Relaxed structures: Ga3AlN3P

In Ga3AlN3P, one N atom in 12 was replaced by C, O or As. All runs used one cell of 32 atoms, in which the atoms and the lattice relaxed.

Ga3AlN3P (R3m), relaxed in r2SCAN+D4:
{"group": "R3m", "cell": {"a": 6.638, "c": 8.193}, "sites": [["Al", "3a", 0, 0, 0.9758], ["Ga", "9b", 0.1794, 0.3589, 0.3405], ["N", "9b", 0.1707, 0.3414, 0.5851], ["P", "3a", 0, 0, 0.2475]]}

C substituting for N in Ga3AlN3P (R3m), 1 in 12, spin-polarized, relaxed in r2SCAN:
32
Lattice="-6.7131 3.8758 -2.7441 0.0626 -7.6585 -2.7654 -6.6637 -3.775 2.7654" pbc="T T T"
Al -6.63 -3.795 -5.33
Ga -8.114 -4.659 -2.853
Ga -6.623 -2.077 -2.853
Ga -5.078 -4.691 -2.831
Al -6.62 -7.627 -2.546
Al -3.306 -1.887 -2.546
Al -10.092 -1.796 -2.545
N -4.991 -8.549 -2.08
N -6.621 -5.761 -2.09
N -4.923 -2.819 -2.09
N -1.693 -2.837 -2.08
N -8.256 -8.508 -2.039
P -3.301 -5.717 -2.037
P -9.962 -5.606 -2.03
C -8.42 -2.761 -2.033
P -6.727 -0.003 -2.03
N -3.361 -0.03 -2.039
Ga -5.072 -8.489 -0.075
Ga -6.663 -5.83 -0.063
Ga -1.786 -2.797 -0.075
Ga -4.883 -2.748 -0.063
Ga -8.16 -8.481 -0.038
Ga -11.563 -2.743 -0.042
Ga -8.484 -2.724 -0.02
Ga -3.337 -0.126 -0.038
Ga -10.007 -0.049 -0.042
N -6.59 -9.57 0.657
N -4.98 -6.634 0.685
P -6.674 -3.769 0.721
N -3.346 -3.804 0.685
N -1.608 -0.941 0.657
N -11.73 -0.85 0.686

C substituting for N in Ga3AlN3P (R3m), 1 in 12, spin-polarized, relaxed in PBEsol (doubtful):
32
Lattice="-6.6935 3.8645 -2.7335 0.0452 -7.6714 -2.7625 -6.6662 -3.7966 2.7625" pbc="T T T"
Al -6.648 -3.807 -5.296
N -5.01 -4.753 -4.826
Ga -8.152 -4.675 -2.824
Ga -5.104 -4.699 -2.806
Ga -6.649 -2.071 -2.824
Al -6.63 -7.652 -2.537
Al -3.31 -1.9 -2.537
Al -10.054 -1.84 -2.528
N -5 -8.578 -2.077
N -6.636 -5.782 -2.075
C -8.372 -2.812 -2.054
N -4.931 -2.83 -2.075
N -1.692 -2.849 -2.077
N -8.263 -8.555 -2.046
P -9.981 -5.684 -2.022
P -3.31 -5.734 -2.036
P -6.689 0.018 -2.022
N -3.344 -0.034 -2.046
Ga -5.091 -8.519 -0.073
Ga -6.665 -5.862 -0.061
Ga -4.877 -2.765 -0.061
Ga -1.789 -2.8 -0.073
Ga -8.171 -8.511 -0.044
Ga -11.536 -2.764 -0.045
Ga -8.475 -2.753 -0.049
Ga -9.996 -0.095 -0.045
Ga -3.335 -0.136 -0.044
N -6.615 -9.586 0.659
N -4.976 -6.661 0.68
P -6.668 -3.796 0.728
N -3.341 -3.828 0.68
N -1.626 -0.947 0.659

C substituting for N in Ga3AlN3P (R3m), 1 in 12, spin-polarized, relaxed in r2SCAN+D4:
32
Lattice="-6.6916 3.8634 -2.7331 0.0641 -7.6329 -2.7569 -6.6423 -3.761 2.7569" pbc="T T T"
Al -6.606 -3.782 -5.311
Ga -5.06 -4.674 -2.821
Ga -8.085 -4.643 -2.844
Ga -6.6 -2.07 -2.844
Al -6.597 -7.601 -2.536
Al -3.294 -1.88 -2.536
Al -10.06 -1.788 -2.533
N -4.973 -8.52 -2.074
N -6.599 -5.74 -2.083
N -4.906 -2.809 -2.083
N -1.686 -2.828 -2.074
N -8.229 -8.477 -2.031
P -3.288 -5.697 -2.029
P -9.928 -5.585 -2.021
C -8.393 -2.75 -2.025
P -6.706 -0.004 -2.021
N -3.351 -0.029 -2.031
Ga -5.054 -8.458 -0.075
Ga -6.641 -5.81 -0.063
Ga -1.78 -2.787 -0.075
Ga -4.867 -2.737 -0.063
Ga -8.131 -8.451 -0.037
Ga -11.525 -2.732 -0.039
Ga -8.459 -2.712 -0.017
Ga -3.325 -0.126 -0.037
Ga -9.975 -0.047 -0.039
N -6.567 -9.537 0.654
N -4.965 -6.611 0.684
P -6.653 -3.755 0.718
N -3.335 -3.789 0.684
N -1.603 -0.938 0.654
N -11.692 -0.845 0.686

O substituting for N in Ga3AlN3P (R3m), 1 in 12, spin-polarized, relaxed in r2SCAN:
32
Lattice="-6.7406 3.8917 -2.6559 0.1231 -7.6782 -2.8074 -6.7111 -3.7325 2.8074" pbc="T T T"
Al -6.584 -3.806 -5.329
Ga -7.969 -4.759 -2.93
Ga -6.451 -2.129 -2.93
Ga -5.001 -4.72 -2.798
Al -6.596 -7.675 -2.538
Al -3.239 -1.86 -2.538
Al -10.206 -1.715 -2.353
N -6.545 -5.815 -2.069
N -4.824 -2.835 -2.069
N -8.272 -8.456 -1.97
P -9.876 -5.482 -1.994
P -6.778 -0.116 -1.994
N -3.401 -0.019 -1.97
P -3.199 -5.76 -1.942
O -8.819 -2.516 -1.652
Ga -5.015 -8.431 -0.103
Ga -1.794 -2.852 -0.103
Ga -8.153 -8.434 0.006
Ga -6.692 -5.819 -0.049
Ga -4.894 -2.705 -0.049
Ga -3.36 -0.133 0.006
Ga -11.68 -2.707 0.081
Ga -10.084 0.058 0.081
Ga -8.627 -2.626 0.187
N -6.543 -9.534 0.576
N -1.603 -0.977 0.576
N -8.369 -6.583 0.713
N -5.042 -6.598 0.711
P -6.741 -3.715 0.662
N -3.395 -3.745 0.711
N -5.071 -0.872 0.713
N -11.785 -0.803 0.791

O substituting for N in Ga3AlN3P (R3m), 1 in 12, spin-polarized, relaxed in r2SCAN+D4:
32
Lattice="-6.7147 3.8767 -2.6489 0.1196 -7.6508 -2.7953 -6.6856 -3.7219 2.7953" pbc="T T T"
Al -6.564 -3.792 -5.305
Ga -7.946 -4.729 -2.913
Ga -6.444 -2.127 -2.913
Ga -4.988 -4.702 -2.787
Al -6.575 -7.647 -2.529
Al -3.231 -1.855 -2.529
Al -10.159 -1.717 -2.35
N -6.525 -5.793 -2.06
N -4.812 -2.825 -2.06
N -8.245 -8.43 -1.968
P -9.843 -5.469 -1.988
P -6.751 -0.114 -1.988
N -3.388 -0.017 -1.968
P -3.192 -5.739 -1.939
O -8.76 -2.524 -1.67
Ga -5.001 -8.405 -0.1
Ga -1.788 -2.839 -0.1
Ga -8.124 -8.407 0.003
Ga -6.666 -5.802 -0.049
Ga -4.874 -2.699 -0.049
Ga -3.348 -0.133 0.003
Ga -11.636 -2.698 0.077
Ga -10.047 0.053 0.077
Ga -8.591 -2.622 0.176
N -6.525 -9.501 0.576
N -1.6 -0.972 0.576
N -8.338 -6.562 0.709
N -5.018 -6.577 0.709
P -6.714 -3.705 0.662
N -3.38 -3.738 0.709
N -5.052 -0.87 0.709
N -11.741 -0.803 0.786

As substituting for N in Ga3AlN3P (R3m), 1 in 12, relaxed in r2SCAN:
32
Lattice="-6.7583 3.9019 -2.7929 -0.0121 -7.8089 -2.7706 -6.7566 -3.915 2.7706" pbc="T T T"
Al -6.757 -3.915 -5.368
N -5.131 -4.854 -4.878
Ga -8.27 -5.12 -2.978
Ga -6.47 -2.002 -2.978
Ga -5.192 -4.818 -2.865
Al -6.756 -7.871 -2.572
Al -3.33 -1.937 -2.572
N -5.118 -8.765 -2.098
N -6.718 -6.005 -2.109
P -10.157 -5.883 -2.07
P -3.395 -5.856 -2.087
As -8.469 -2.926 -2.125
N -4.927 -2.904 -2.109
N -1.737 -2.909 -2.098
P -6.752 0.014 -2.07
N -8.421 -8.734 -2.017
N -3.415 -0.064 -2.017
Ga -5.172 -8.689 -0.099
Ga -6.833 -6.014 -0.083
Ga -1.83 -2.9 -0.099
Ga -11.717 -2.844 -0.055
Ga -4.978 -2.799 -0.083
Ga -10.164 -0.155 -0.055
Ga -8.311 -8.699 -0.012
Ga -3.391 -0.177 -0.012
Al -3.711 -5.673 0.134
Ga -8.621 -2.838 0.24
N -6.701 -9.791 0.606
N -1.64 -1.025 0.606
N -5.146 -6.804 0.675
P -6.736 -3.927 0.724
N -3.449 -3.865 0.675

As substituting for N in Ga3AlN3P (R3m), 1 in 12, relaxed in PBEsol:
32
Lattice="-6.7542 3.8996 -2.7883 -0.0095 -7.8028 -2.7703 -6.7526 -3.9096 2.7703" pbc="T T T"
Al -6.75 -3.911 -5.361
N -5.121 -4.851 -4.874
Ga -8.255 -5.121 -2.984
Ga -6.455 -2.003 -2.984
Ga -5.185 -4.815 -2.863
Al -6.751 -7.868 -2.565
Al -3.324 -1.932 -2.565
N -5.109 -8.757 -2.097
N -6.706 -5.996 -2.108
P -10.146 -5.868 -2.064
P -3.386 -5.853 -2.077
As -8.464 -2.922 -2.124
N -4.922 -2.906 -2.108
N -1.732 -2.909 -2.097
P -6.753 0.008 -2.064
N -8.42 -8.724 -2.012
N -3.417 -0.058 -2.012
Ga -5.167 -8.676 -0.103
Ga -6.831 -6.01 -0.086
Ga -1.832 -2.899 -0.103
Ga -11.709 -2.839 -0.051
Ga -4.973 -2.792 -0.086
Ga -10.158 -0.152 -0.051
Ga -8.301 -8.689 -0.009
Ga -3.388 -0.179 -0.009
Al -3.721 -5.66 0.143
Ga -8.62 -2.831 0.246
N -6.693 -9.778 0.6
N -1.641 -1.027 0.6
N -5.15 -6.803 0.679
P -6.73 -3.923 0.722
N -3.446 -3.851 0.679

As substituting for N in Ga3AlN3P (R3m), 1 in 12, relaxed in r2SCAN+D4:
32
Lattice="-6.7347 3.8883 -2.7838 -0.0133 -7.7828 -2.7604 -6.7335 -3.9029 2.7604" pbc="T T T"
Al -6.735 -3.902 -5.349
N -5.113 -4.838 -4.861
Ga -8.241 -5.105 -2.969
Ga -6.446 -1.996 -2.969
Ga -5.176 -4.802 -2.855
Al -6.734 -7.847 -2.562
Al -3.319 -1.931 -2.562
N -5.101 -8.736 -2.09
N -6.693 -5.985 -2.102
P -10.122 -5.864 -2.063
P -3.383 -5.837 -2.079
As -8.44 -2.918 -2.119
N -4.91 -2.897 -2.102
N -1.731 -2.9 -2.09
P -6.73 0.013 -2.063
N -8.394 -8.705 -2.01
N -3.405 -0.064 -2.01
Ga -5.156 -8.659 -0.099
Ga -6.811 -5.995 -0.083
Ga -1.825 -2.891 -0.099
Ga -11.675 -2.836 -0.056
Ga -4.96 -2.79 -0.083
Ga -10.129 -0.157 -0.056
Ga -8.282 -8.671 -0.012
Ga -3.379 -0.178 -0.012
Al -3.701 -5.654 0.135
Ga -8.593 -2.829 0.239
N -6.679 -9.759 0.602
N -1.635 -1.022 0.602
N -5.13 -6.784 0.674
P -6.713 -3.915 0.72
N -3.437 -3.851 0.674
